Tetragonal AgCuSb from first principles

The starting structure is a calculated one from the Alexandria database (agm003270060).

How was it computed?
Structure relaxed by r2SCAN in the program VASP. Relaxed separately: PBEsol (VASP) and the machine-learned potential MACE-MPA-0.

Computing times, on virtual CPUs of a shared Intel Xeon server
Method | k-points | One run
r2SCAN (VASP) | 9×9×9 | not given
r2SCAN (GPAW) | 9×9×9 | 7.5 min on 8 CPUs
PBEsol (VASP) | 9×9×9 | not given
MACE-MPA-0 | n/a | under 1 s on 1 CPU
One run is the wall time to compute the 6-atom cell from scratch, at fixed geometry with those k-points, plus any analysis of its bands, orbitals and charges, which differs between methods.

The density of states is a broadened average over interpolated bands, and can be 20% or more from the value at the Fermi level itself.

Where are the atoms?
The crystal is tetragonal (I4/mmm). Its primitive cell in extended XYZ format, in Å:
6
Lattice="0 -4.2265 0 -4.2265 0 0 2.1133 -2.1133 -6.3305" pbc="T T T"
Cu 0 -2.113 0
Cu -2.113 0 0
Ag -2.113 -2.113 -4.628
Ag 0 -4.227 -1.702
Sb -2.113 -2.113 -1.76
Sb 0 -4.227 -4.571

What does the calculation predict?
Property | r2SCAN | PBEsol | MACE-MPA-0
Formation energy (eV/atom) | 0.067 | 0.040 | 0.052
Volume per atom (Å³) | 18.85 | 18.21 | 19.29
Bulk modulus (GPa) | n/a | 93 | 64
Density of states at E_F (states/eV per atom) | 0.35 | 0.38 | n/a
Highest phonon at Γ (cm⁻¹) | n/a | 176 | 143

It has no band gap in r2SCAN.

What is known of its stability?
At 0 K, PBEsol finds no imaginary vibration at the zone centre. In r2SCAN it is unstable against its elements.